Relaxed structures: ZnSn3O4

In ZnSn3O4, every Sn atom was replaced by Cu, Ge or Pb. Each began in the structure of ZnSn3O4, and the atoms and the lattice relaxed within its symmetry.

ZnSn3O4 (Pmm2), relaxed in vdW-DF-C09 (SIESTA):
{"group": "Pmm2", "cell": {"a": 3.823, "b": 7.811, "c": 4.642}, "sites": [["O", "1c", 0.5, 0, 0.0116], ["O", "1d", 0.5, 0.5, 0.009], ["O", "2g", 0, 0.2495, 0.021], ["Sn", "1a", 0, 0, 0.2703], ["Sn", "2h", 0.5, 0.248, 0.7668], ["Zn", "1b", 0, 0.5, 0.1334]]}

ZnCu3O4 (Pmm2), spin-polarized, relaxed in r2SCAN+rVV10 (our DFT code):
{"group": "Pmm2", "cell": {"a": 3.927, "b": 6.664, "c": 3.21}, "sites": [["Cu", "1a", 0, 0, 0.0934], ["Cu", "2h", 0.5, 0.2602, 0.895], ["O", "1c", 0.5, 0, 0.1695], ["O", "1d", 0.5, 0.5, 0.5683], ["O", "2g", 0, 0.2818, 0.9751], ["Zn", "1b", 0, 0.5, 0.4284]]}

ZnCu3O4 (Pmm2), spin-polarized, relaxed in rVV10 (our DFT code) (doubtful):
{"group": "Pmm2", "cell": {"a": 3.988, "b": 6.803, "c": 3.346}, "sites": [["Cu", "1a", 0, 0, 0.1133], ["Cu", "2h", 0.5, 0.2614, 0.8908], ["O", "1c", 0.5, 0, 0.133], ["O", "1d", 0.5, 0.5, 0.5819], ["O", "2g", 0, 0.2782, 0.9856], ["Zn", "1b", 0, 0.5, 0.419]]}

ZnGe3O4 (Pmm2), unstable to distortion according to a learned potential, relaxed in r2SCAN+rVV10 (our DFT code):
{"group": "Pmm2", "cell": {"a": 3.95, "b": 6.511, "c": 4.495}, "sites": [["Ge", "1a", 0, 0, 0.2294], ["Ge", "2h", 0.5, 0.248, 0.7901], ["O", "1c", 0.5, 0, 0.0376], ["O", "1d", 0.5, 0.5, 0.0628], ["O", "2g", 0, 0.2328, 0.9631], ["Zn", "1b", 0, 0.5, 0.1639]]}

ZnPb3O4 (Pmm2), relaxed in rVV10 (our DFT code) (doubtful: two programs disagree under rVV10):
{"group": "Pmm2", "cell": {"a": 4.009, "b": 8.3, "c": 4.641}, "sites": [["O", "1c", 0.5, 0, 0.0037], ["O", "1d", 0.5, 0.5, 0.0205], ["O", "2g", 0, 0.2605, 0.034], ["Pb", "1a", 0, 0, 0.2694], ["Pb", "2h", 0.5, 0.2535, 0.7632], ["Zn", "1b", 0, 0.5, 0.1121]]}

ZnPb3O4 (Pmm2), relaxed in LDA (CP2K):
{"group": "Pmm2", "cell": {"a": 3.782, "b": 8.107, "c": 4.773}, "sites": [["O", "1c", 0.5, 0, 0.0203], ["O", "1d", 0.5, 0.5, 0.972], ["O", "2g", 0, 0.2568, 0.0428], ["Pb", "1a", 0, 0, 0.2756], ["Pb", "2h", 0.5, 0.2427, 0.7773], ["Zn", "1b", 0, 0.5, 0.0919]]}

ZnPb3O4 (Pmm2), held on the lattice of ZnSn3O4, relaxed in r2SCAN+rVV10 (our DFT code):
{"group": "Pmm2", "cell": {"a": 3.772, "b": 7.616, "c": 4.709}, "sites": [["O", "1c", 0.5, 0, 0.9852], ["O", "1d", 0.5, 0.5, 0.0704], ["O", "2g", 0, 0.2546, 0.0123], ["Pb", "1a", 0, 0, 0.2592], ["Pb", "2h", 0.5, 0.2617, 0.7531], ["Zn", "1b", 0, 0.5, 0.1545]]}

ZnPb3O4 (Pmm2), held on the lattice of ZnSn3O4, relaxed in rVV10 (our DFT code):
{"group": "Pmm2", "cell": {"a": 3.891, "b": 7.794, "c": 4.843}, "sites": [["O", "1c", 0.5, 0, 0.9917], ["O", "1d", 0.5, 0.5, 0.0662], ["O", "2g", 0, 0.2556, 0.0118], ["Pb", "1a", 0, 0, 0.2585], ["Pb", "2h", 0.5, 0.2596, 0.7568], ["Zn", "1b", 0, 0.5, 0.1466]]}
